Relaxed structures: CoGa

Biaxial strain was applied to CoGa in the (110) plane. Positive strain is tensile. The atoms and the rest of the lattice relaxed, so that the only stress is the imposed one.

CoGa (Pm-3m), +1% biaxial strain in the (110) plane, relaxed in PBE (VASP):
{"group": "Cmmm", "cell": {"a": 4.043, "b": 4.116, "c": 2.91}, "sites": [["Co", "2a", 0, 0, 0], ["Ga", "2c", 0, 0.5, 0.5]]}

CoGa (Pm-3m), +2% biaxial strain in the (110) plane, relaxed in PBE (VASP):
{"group": "Cmmm", "cell": {"a": 4.01, "b": 4.156, "c": 2.939}, "sites": [["Co", "2a", 0, 0, 0], ["Ga", "2c", 0, 0.5, 0.5]]}

CoGa (Pm-3m), +3% biaxial strain in the (110) plane, relaxed in PBE (VASP):
{"group": "Cmmm", "cell": {"a": 3.977, "b": 4.197, "c": 2.968}, "sites": [["Co", "2a", 0, 0, 0], ["Ga", "2c", 0, 0.5, 0.5]]}

CoGa (Pm-3m), +3% biaxial strain in the (110) plane, relaxed in PBEsol (GPAW):
{"group": "Cmmm", "cell": {"a": 3.938, "b": 4.158, "c": 2.94}, "sites": [["Co", "2a", 0, 0, 0], ["Ga", "2c", 0, 0.5, 0.5]]}

CoGa (Pm-3m), +3% biaxial strain in the (110) plane, relaxed in r2SCAN (VASP):
{"group": "Cmmm", "cell": {"a": 3.929, "b": 4.142, "c": 2.929}, "sites": [["Co", "2a", 0, 0, 0], ["Ga", "2c", 0, 0.5, 0.5]]}

CoGa (Pm-3m), +3% biaxial strain in the (110) plane, other dimensions held, relaxed in PBE (VASP):
{"group": "Cmmm", "cell": {"a": 4.075, "b": 4.197, "c": 2.968}, "sites": [["Co", "2a", 0, 0, 0], ["Ga", "2c", 0, 0.5, 0.5]]}
